Computed properties of WMoSe3Te (P-3m1)

The starting structure is that of WSe2 (P6_3/mmc), with 1/2 of the W replaced by Mo and 1/4 of the Se replaced by Te in one ordered arrangement.

Method
The geometry is from r2SCAN+D3(BJ) (VASP, 450 eV cutoff) under symmetry constraints. Values from rev-vdW-DF2 (VASP) and the machine-learned potential SevenNet-l3i5+D3(BJ) follow a separate relaxation.

Computing times, on virtual CPUs of a shared Intel Xeon server
Method | k-points | One run
r2SCAN+D3(BJ) (VASP) | 9×9×1 | not given
r2SCAN+D3(BJ) (GPAW) | 9×9×1 | 6.2 min on 8 CPUs
rev-vdW-DF2 (VASP) | 9×9×1 | not given
r2SCAN (VASP) | 9×9×1 | not given
HSE06 (VASP) | 5×5×1 | not given
SevenNet-l3i5+D3(BJ) | n/a | under 1 s on 1 CPU
One run is the wall time to compute the 12-atom cell from scratch, at fixed geometry with those k-points, plus any analysis of its bands, orbitals and charges, which differs between methods.

Structure
The crystal is trigonal, P-3m1 (No. 164), with a = 3.358 Å, c = 26.626 Å. Its sites are Se 2d (1/3, 2/3, 0.1827), 2d (1/3, 2/3, 0.0596), 2d (2/3, 1/3, 0.3020); Mo 2d (2/3, 1/3, 0.1212); Te 2d (2/3, 1/3, 0.4340); W 2d (1/3, 2/3, 0.3633). Mo has 6 Se at 2.54 Å.

Stability
At 0 K, rev-vdW-DF2 finds no imaginary vibration at the zone centre, though local-orbital rev-vdW-DF2 in the program CP2K finds a vibration that is very soft or unstable.

Properties
Property | Method and value
Formation energy (eV/atom) | r2SCAN+D3(BJ) gives −0.527, rev-vdW-DF2 gives −0.469, SevenNet-l3i5+D3(BJ) gives −0.498
Bulk modulus (GPa) | rev-vdW-DF2 gives 48
Shear modulus (GPa) | rev-vdW-DF2 gives 35